Crystal record: Zn4AlGa3P4O4 (P1)

Zn4AlGa3P4O4 was modelled from ZnGaNO (Pca21) by replacing N by P, then replacing 25% of the Ga by Al in an ordered pattern.

Method
We optimised the atoms and lattice with plane-wave r2SCAN in our DFT code. We then ran the hybrid HSE06 (our DFT code) on the result. For comparison we relaxed it with PBEsol (our DFT code).

Computing times, on virtual CPUs of a shared Intel Xeon server
Method | k-points | One run
r2SCAN (our DFT code) | 4×4×4 | 2.9 min on 2 CPUs
PBEsol (our DFT code) | 4×4×4 | 3 min on 1 CPU
HSE06 (our DFT code) | 2×2×2 | 2.8 min on 1 CPU
r2SCAN0 (VASP) | 2×2×2 | not given
One run is the wall time to compute the 16-atom cell from scratch, at fixed geometry with those k-points, plus any analysis of its bands, orbitals and charges, which differs between methods.

The formation energy's elemental references include orthorhombic P.

Structure
The crystal is triclinic (P1). Its primitive cell in extended XYZ format, in Å:
16
Lattice="6.088 0.0015 -0.0001 0.0017 7.0007 0.0025 -0.0001 0.0021 5.8569" pbc="T T T"
P 0.478 4.514 2.116
P 5.626 2.49 5.078
P 2.559 4.52 5.074
P 3.519 2.479 2.144
O 0.519 0.765 2.286
O 5.592 6.191 5.219
O 2.532 0.768 5.216
O 3.565 6.234 2.286
Zn 0.657 0.733 0.22
Zn 5.445 6.273 3.118
Zn 2.397 0.722 3.146
Zn 3.678 6.275 0.219
Al 0.303 4.637 5.655
Ga 5.75 2.433 2.772
Ga 2.704 4.569 2.772
Ga 3.392 2.435 5.696

Properties
Property | r2SCAN | HSE06 | PBEsol
Band gap (eV) | 1.51 | 2.07 | 1.01
Formation energy (eV/atom) | −1.039 | n/a | −0.910
Volume per atom (Å³) | 15.60 | n/a | 15.46
Mean static permittivity | 12.1 | n/a | n/a
Bulk modulus (GPa) | n/a | n/a | 99

In r2SCAN the gap is indirect. r2SCAN0 typically makes a semiconductor's gap 0.7 eV too wide. The hybrid r2SCAN0 in the program VASP disagrees on the band gap, giving 3.02 eV.

Stability
At 0 K, r2SCAN finds no imaginary vibration at the zone centre.